Monoclinic Hg2Zr2P3Cl3 from first principles

Hg2Zr2P3Cl3 was built from Cd2Ti2P3Cl3 (C2/m; itself made from Bi2Te3 by substitution) by replacing Ti by Zr, then replacing Cd by Hg.

We optimised the atoms and lattice with plane-wave PBE+D3(BJ) in our DFT code, keeping the symmetry. We then ran the hybrid HSE06@PBE (GPAW) and GLLB-SC (GPAW) on the result.

Computing times, on virtual CPUs of a shared Intel Xeon (Granite Rapids) server
Method | k-points | One run
PBE+D3(BJ) (our DFT code) | 6×4×6 | not given
GLLB-SC (GPAW) | 6×4×6 | 7.8 min on 2 CPUs
HSE06@PBE (GPAW) | 4×2×4 | 14 min on 2 CPUs
One run is the wall time to compute the 10-atom cell from scratch, at fixed geometry with those k-points, plus any analysis of its bands, orbitals and charges, which differs between methods.

A machine-learned potential finds that this structure, once disturbed, distorts and gains at least 47 meV per atom. Spin-orbit coupling is left out of the properties listed below, though the crystal holds Hg. The formation energy's elemental references include orthorhombic P.

data_Hg2Zr2P3Cl3
_symmetry_space_group_name_H-M 'C2/m'
_symmetry_Int_Tables_number 12
_cell_length_a 17.75
_cell_length_b 3.788
_cell_length_c 6.765
_cell_angle_alpha 90
_cell_angle_beta 96.71
_cell_angle_gamma 90
loop_
_atom_site_label
_atom_site_fract_x
_atom_site_fract_y
_atom_site_fract_z
P1 0 0 0
P2 0.3105 0 0.1642
Cl1 0.1569 0 0.4093
Cl2 0 0.5 0.5
Zr1 0.0997 0 0.7343
Hg1 0.6041 0 0.1064

Property | Method and value
Band gap (eV) | PBE+D3(BJ) gives 0.13, HSE06@PBE gives 0.72, GLLB-SC gives 0.44
Formation energy (eV/atom) | PBE+D3(BJ) gives −0.647
Volume per atom (Å³) | PBE+D3(BJ) gives 22.59

At 0 K, PBE+D3(BJ) finds it unstable, with imaginary vibration at the zone centre (down to 42i cm⁻¹).